Tetragonal MoWSi4 from first principles

This crystal was built from WSi2 (I4/mmm) by making a 2 + 2 superlattice of W and Mo (001) planes.

We optimised the atoms and lattice with plane-wave PBE in GPAW, keeping the symmetry. For comparison we relaxed it with the machine-learned potential PET-MAD-S 1.6.

Computing times, on virtual CPUs of a shared server
Method | k-points | One run
PBE (GPAW) | 9×9×2 | 2.1 min on 2 CPUs
PET-MAD-S 1.6 | n/a | under 1 s on 1 CPU
One run is the wall time to compute the 12-atom cell from scratch, at fixed geometry with those k-points, plus any analysis of its bands, orbitals and charges, which differs between methods.

The density of states is a broadened average over interpolated bands, and can be 20% or more from the value at the Fermi level itself.

{"space_group": "P4/nmm (No. 129, origin choice 1)", "abc_angstrom": [3.227, 3.227, 15.748], "angles": [90, 90, 90], "sites": [["Si", "2c", 0.5, 0, 0.0425], ["Si", "2c", 0, 0.5, 0.4576], ["Si", "2c", 0, 0.5, 0.292], ["Si", "2c", 0.5, 0, 0.2071], ["Mo", "2c", 0, 0.5, 0.125], ["W", "2c", 0.5, 0, 0.375]]}

Property | Method and value
Formation energy (eV/atom) | PBE gives −0.411, PET-MAD-S 1.6 gives −0.390
Volume per atom (Å³) | PBE gives 13.66, PET-MAD-S 1.6 gives 13.30
Bulk modulus (GPa) | PBE gives 212, PET-MAD-S 1.6 gives 196
Density of states within 0.4 eV of E_F (states/eV per atom) | PBE gives 0.12
Shear modulus (GPa) | PBE gives 183, PET-MAD-S 1.6 gives 179
Highest phonon at Γ (cm⁻¹) | PBE gives 436, PET-MAD-S 1.6 gives 447

It has no band gap in PBE, and the states at the Fermi level are mainly W d and Mo d. With 13×13×3 k-points in place of 9×9×2, PBE gives a density of states within 0.4 eV of E_F of 0.14 states/eV per atom.

At 0 K, PBE finds no imaginary vibration at the zone centre.